Crystal record: InAu2AsTe4 (P1)

This crystal was built from InAu2AsSe4 (P1) by replacing Se by Te. Relaxed with PBEsol (GPAW) in place of PBEsol (our DFT code), this cell has proportions that differ by 4%, so its geometry is uncertain.

How was it computed?
Structure relaxed by PBEsol in our DFT code. Also run on that structure: G0W0@PBE (VASP) and LDA+SOC (GPAW). Relaxed separately: r2SCAN (our DFT code).

Computing times, on virtual CPUs of a shared AMD EPYC server
Method | k-points | One run
PBEsol (our DFT code) | 5×5×4 | 1.7 min on 1 CPU
LDA+SOC (GPAW) | 5×5×4 | not given
r2SCAN (our DFT code) | 5×5×4 | 82 s on 1 CPU
HLE17 (VASP) | 5×5×4 | not given
HSE06 (VASP) | 3×3×3 | not given
sX-LDA (VASP) | 3×3×3 | not given
G0W0@PBE (VASP) | 3×3×2 | not given
evGW0@r2SCAN (VASP) | 2×2×2 | not given
One run is the wall time to compute the 8-atom cell from scratch, at fixed geometry with those k-points, plus any analysis of its bands, orbitals and charges, which differs between methods.

The G0W0@PBE k-mesh misses a band edge, which was reached by a step of 0.39 eV along the PBEsol bands. A review of the runs doubts the band gap from r2SCAN (our DFT code), as the k-points may have missed a band edge, or a crossing of bands.

Where are the atoms?
Triclinic, P1 (No. 1), with a = 5.242 Å, b = 7.112 Å, c = 7.223 Å, α = 106.8°, β = 92.6°, γ = 108.2°
As (0.525, 0.454, 0.749)
Te (0.818, 0.707, 0.158), (0.459, 0.232, 0.360), (0.357, 0.764, 0.711), (0.044, 0.266, 0.848)
In (0.718, 0.983, 0.485)
Au (0.097, 0.975, 0.988), (0.931, 0.544, 0.447)

In has 4 Te at 2.79 to 2.93 Å.

What is known of its stability?
At 0 K, PBEsol finds almost no stiffness against one strain.

What does the calculation predict?
Band gap (eV): PBEsol gives 0.27, G0W0@PBE gives 0.57, LDA+SOC gives 0.09, r2SCAN gives 0.88
Formation energy (eV/atom): PBEsol gives 0.006, r2SCAN gives −0.088
Volume per atom (Å³): PBEsol gives 30.27, r2SCAN gives 33.15
Bulk modulus (GPa): r2SCAN gives 18
Shear modulus (GPa): r2SCAN gives 8
Debye temperature from elasticity (K): r2SCAN gives 111
Highest TO phonon at Γ (cm⁻¹): PBEsol gives 178, r2SCAN gives 194

The self-consistent evGW0@r2SCAN in the program VASP gives a band gap of 0.72 eV. The machine-learned potential PET-OMat-S+D3(BJ) has no result, as it relaxes the crystal to another structure.